Relaxed structures: Na2S

One point defect at a time was put into Na2S: Na vacancy (4-fold site); Na vacancy (3-fold site); Na interstitial. The perfect cell has 24 atoms. Its lattice was held, and the atoms relaxed.

A neutral Na vacancy (4-fold site) in Na2S (Pnma), 24-atom cell, spin-polarized, relaxed in PBEsol (VASP):
23
Lattice="-7.0603 4.2698 0 7.0603 4.2698 0 0 -4.2698 -8.3245" pbc="T T T"
Na 4.634 1.067 -7.717
S 1.849 1.067 -7.406
S -5.509 1.067 -7.305
Na -0.34 -0.798 -6.967
Na -0.34 2.933 -6.967
Na -3.686 3.018 -5.657
Na 3.374 3.387 -5.657
S -1.68 1.067 -5.124
S 5.234 1.067 -5.085
Na 1.191 1.067 -4.759
Na 0.943 5.337 -4.714
Na -1.013 -1.046 -3.602
Na -1.013 3.181 -3.602
S -5.289 3.193 -3.169
S 1.771 3.212 -3.169
Na -3.34 1.067 -2.699
Na 3.787 1.067 -2.665
Na 0.18 1.067 -1.45
Na 0.185 5.337 -1.383
S -1.782 3.182 -1.022
S 5.278 3.223 -1.022
Na 2.563 3.092 -0.514
Na -4.497 3.312 -0.514

A neutral Na vacancy (3-fold site) in Na2S (Pnma), 24-atom cell, spin-polarized, relaxed in PBEsol (VASP):
23
Lattice="-7.0603 4.2698 0 7.0603 4.2698 0 0 -4.2698 -8.3245" pbc="T T T"
Na 4.764 0.912 -7.671
Na -2.296 1.223 -7.671
S 1.909 0.972 -7.377
S -5.151 1.163 -7.377
Na -0.119 -1.067 -6.934
Na -3.764 3.202 -5.558
Na 3.346 3.202 -5.606
S -1.842 1.024 -5.031
S 5.218 1.111 -5.031
Na 0.927 1.191 -4.873
Na 0.927 5.214 -4.873
Na -0.996 -1.067 -3.613
Na -1.119 3.202 -3.55
S -5.334 3.202 -3.193
S 1.66 3.202 -3.201
Na -3.405 1.015 -2.719
Na 3.655 1.12 -2.719
Na 0.19 1.006 -1.407
Na 0.19 5.399 -1.407
S 5.201 3.202 -1.132
S -1.756 3.202 -0.872
Na 2.51 3.202 -0.655
Na -4.55 3.202 -0.502

A neutral Na interstitial in Na2S (Pnma), 24-atom cell, relaxed in PBEsol (VASP):
25
Lattice="-7.0603 4.2698 0 7.0603 4.2698 0 0 -4.2698 -8.3245" pbc="T T T"
Na 4.605 0.919 -7.675
Na -2.456 1.216 -7.675
S -5.297 1.065 -7.377
S 1.763 1.07 -7.377
Na -0.137 3.202 -6.897
Na -0.183 -1.067 -6.791
Na -3.651 -1.067 -6.406
Na -3.694 3.202 -5.594
S -1.783 0.961 -5.021
S 5.277 1.174 -5.021
Na 1.146 1.157 -4.725
Na 1.146 5.247 -4.725
Na 3.918 3.202 -3.727
Na -1.162 3.202 -3.608
Na -0.575 -1.067 -3.523
S -5.084 3.202 -3.315
S 1.446 3.202 -2.976
Na -3.279 1.365 -2.448
Na -3.279 5.04 -2.448
Na 0.086 1.272 -1.343
Na 0.086 5.133 -1.343
S 5.261 3.202 -1.113
Na -4.885 3.202 -0.679
S -1.96 3.202 -0.748
Na 2.5 3.202 -0.53
